Relaxed structures: WMoSi2

In WMoSi2, every Mo atom was replaced by Ti, V or Nb. Each began in the structure of WMoSi2, and the atoms and the lattice relaxed within its symmetry.

WMoSi2 (P4mm), relaxed in AM05 (VASP):
{"group": "P4mm", "cell": {"a": 3.15, "c": 5.548}, "sites": [["Mo", "1b", 0.5, 0.5, 0.2985], ["Si", "1a", 0, 0, 0.5231], ["Si", "1b", 0.5, 0.5, 0.773], ["W", "1a", 0, 0, 0.0009]]}

WMoSi2 (P4mm), relaxed in MS-B86bl (VASP):
{"group": "P4mm", "cell": {"a": 3.168, "c": 5.565}, "sites": [["Mo", "1b", 0.5, 0.5, 0.2981], ["Si", "1a", 0, 0, 0.5228], ["Si", "1b", 0.5, 0.5, 0.7739], ["W", "1a", 0, 0, 0.0008]]}

WMoSi2 (P4mm), relaxed in LAK (VASP):
{"group": "P4mm", "cell": {"a": 3.198, "c": 5.574}, "sites": [["Mo", "1b", 0.5, 0.5, 0.2995], ["Si", "1a", 0, 0, 0.5246], ["Si", "1b", 0.5, 0.5, 0.7722], ["W", "1a", 0, 0, 0.9991]]}

WMoSi2 (P4mm), relaxed in HSE06 (our DFT code):
{"group": "P4mm", "cell": {"a": 3.168, "c": 5.519}, "sites": [["Mo", "1b", 0.5, 0.5, 0.298], ["Si", "1a", 0, 0, 0.5215], ["Si", "1b", 0.5, 0.5, 0.7741], ["W", "1a", 0, 0, 0.0018]]}

WTiSi2 (P4mm), relaxed in PBEsol (our DFT code):
{"group": "P4mm", "cell": {"a": 3.259, "c": 5.326}, "sites": [["Si", "1a", 0, 0, 0.5257], ["Si", "1b", 0.5, 0.5, 0.7792], ["Ti", "1b", 0.5, 0.5, 0.2806], ["W", "1a", 0, 0, 0.01]]}

WTiSi2 (P4mm), relaxed in AM05 (VASP):
{"group": "P4mm", "cell": {"a": 3.247, "c": 5.329}, "sites": [["Si", "1a", 0, 0, 0.5265], ["Si", "1b", 0.5, 0.5, 0.7785], ["Ti", "1b", 0.5, 0.5, 0.2805], ["W", "1a", 0, 0, 0.01]]}

WTiSi2 (P4mm), relaxed in LAK (VASP):
{"group": "P4mm", "cell": {"a": 3.295, "c": 5.379}, "sites": [["Si", "1a", 0, 0, 0.5283], ["Si", "1b", 0.5, 0.5, 0.7783], ["Ti", "1b", 0.5, 0.5, 0.2816], ["W", "1a", 0, 0, 0.0073]]}

WTiSi2 (P4mm), relaxed in HSE06 (our DFT code):
{"group": "P4mm", "cell": {"a": 3.275, "c": 5.309}, "sites": [["Si", "1a", 0, 0, 0.5265], ["Si", "1b", 0.5, 0.5, 0.779], ["Ti", "1b", 0.5, 0.5, 0.2792], ["W", "1a", 0, 0, 0.0107]]}

WVSi2 (P4mm), relaxed in PBEsol (our DFT code):
{"group": "P4mm", "cell": {"a": 3.149, "c": 5.343}, "sites": [["Si", "1a", 0, 0, 0.519], ["Si", "1b", 0.5, 0.5, 0.7731], ["V", "1b", 0.5, 0.5, 0.2906], ["W", "1a", 0, 0, 0.0129]]}

WVSi2 (P4mm), relaxed in AM05 (VASP):
{"group": "P4mm", "cell": {"a": 3.139, "c": 5.346}, "sites": [["Si", "1a", 0, 0, 0.5195], ["Si", "1b", 0.5, 0.5, 0.7725], ["V", "1b", 0.5, 0.5, 0.2906], ["W", "1a", 0, 0, 0.0129]]}

WVSi2 (P4mm), relaxed in LAK (VASP):
{"group": "P4mm", "cell": {"a": 3.18, "c": 5.386}, "sites": [["Si", "1a", 0, 0, 0.5213], ["Si", "1b", 0.5, 0.5, 0.7717], ["V", "1b", 0.5, 0.5, 0.2913], ["W", "1a", 0, 0, 0.0112]]}

WVSi2 (P4mm), relaxed in HSE06 (our DFT code):
{"group": "P4mm", "cell": {"a": 3.152, "c": 5.343}, "sites": [["Si", "1a", 0, 0, 0.5183], ["Si", "1b", 0.5, 0.5, 0.7726], ["V", "1b", 0.5, 0.5, 0.2903], ["W", "1a", 0, 0, 0.0143]]}

WNbSi2 (P4mm), relaxed in PBEsol (our DFT code):
{"group": "P4mm", "cell": {"a": 3.247, "c": 5.533}, "sites": [["Nb", "1b", 0.5, 0.5, 0.2876], ["Si", "1a", 0, 0, 0.5294], ["Si", "1b", 0.5, 0.5, 0.7787], ["W", "1a", 0, 0, 0.9998]]}

WNbSi2 (P4mm), relaxed in AM05 (VASP):
{"group": "P4mm", "cell": {"a": 3.235, "c": 5.536}, "sites": [["Nb", "1b", 0.5, 0.5, 0.2876], ["Si", "1a", 0, 0, 0.5304], ["Si", "1b", 0.5, 0.5, 0.7777], ["W", "1a", 0, 0, 0.9998]]}

WNbSi2 (P4mm), relaxed in MS-B86bl (VASP):
{"group": "P4mm", "cell": {"a": 3.255, "c": 5.556}, "sites": [["Nb", "1b", 0.5, 0.5, 0.2873], ["Si", "1a", 0, 0, 0.5301], ["Si", "1b", 0.5, 0.5, 0.7785], ["W", "1a", 0, 0, 0.9996]]}

WNbSi2 (P4mm), relaxed in LAK (VASP):
{"group": "P4mm", "cell": {"a": 3.282, "c": 5.597}, "sites": [["Nb", "1b", 0.5, 0.5, 0.2884], ["Si", "1a", 0, 0, 0.5322], ["Si", "1b", 0.5, 0.5, 0.7776], ["W", "1a", 0, 0, 0.9973]]}

WNbSi2 (P4mm), relaxed in HSE06 (our DFT code):
{"group": "P4mm", "cell": {"a": 3.253, "c": 5.532}, "sites": [["Nb", "1b", 0.5, 0.5, 0.287], ["Si", "1a", 0, 0, 0.53], ["Si", "1b", 0.5, 0.5, 0.7785], ["W", "1a", 0, 0, 0]]}

WTiSi2 (P4mm), held on the lattice of WMoSi2, relaxed in r2SCAN (our DFT code):
{"group": "P4mm", "cell": {"a": 3.174, "c": 5.541}, "sites": [["Si", "1a", 0, 0, 0.5326], ["Si", "1b", 0.5, 0.5, 0.7769], ["Ti", "1b", 0.5, 0.5, 0.2802], ["W", "1a", 0, 0, 0.0058]]}

WTiSi2 (P4mm), held on the lattice of WMoSi2, relaxed in PBEsol (our DFT code):
{"group": "P4mm", "cell": {"a": 3.158, "c": 5.549}, "sites": [["Si", "1a", 0, 0, 0.5311], ["Si", "1b", 0.5, 0.5, 0.7771], ["Ti", "1b", 0.5, 0.5, 0.2805], ["W", "1a", 0, 0, 0.0069]]}

WTiSi2 (P4mm), held on the lattice of WMoSi2, relaxed in AM05 (VASP):
{"group": "P4mm", "cell": {"a": 3.15, "c": 5.547}, "sites": [["Si", "1a", 0, 0, 0.5317], ["Si", "1b", 0.5, 0.5, 0.7764], ["Ti", "1b", 0.5, 0.5, 0.2807], ["W", "1a", 0, 0, 0.0068]]}

WTiSi2 (P4mm), held on the lattice of WMoSi2, relaxed in LAK (VASP):
{"group": "P4mm", "cell": {"a": 3.198, "c": 5.574}, "sites": [["Si", "1a", 0, 0, 0.5344], ["Si", "1b", 0.5, 0.5, 0.7754], ["Ti", "1b", 0.5, 0.5, 0.282], ["W", "1a", 0, 0, 0.0037]]}

WTiSi2 (P4mm), held on the lattice of WMoSi2, relaxed in HSE06 (our DFT code):
{"group": "P4mm", "cell": {"a": 3.168, "c": 5.518}, "sites": [["Si", "1a", 0, 0, 0.5319], ["Si", "1b", 0.5, 0.5, 0.7771], ["Ti", "1b", 0.5, 0.5, 0.2798], ["W", "1a", 0, 0, 0.0068]]}
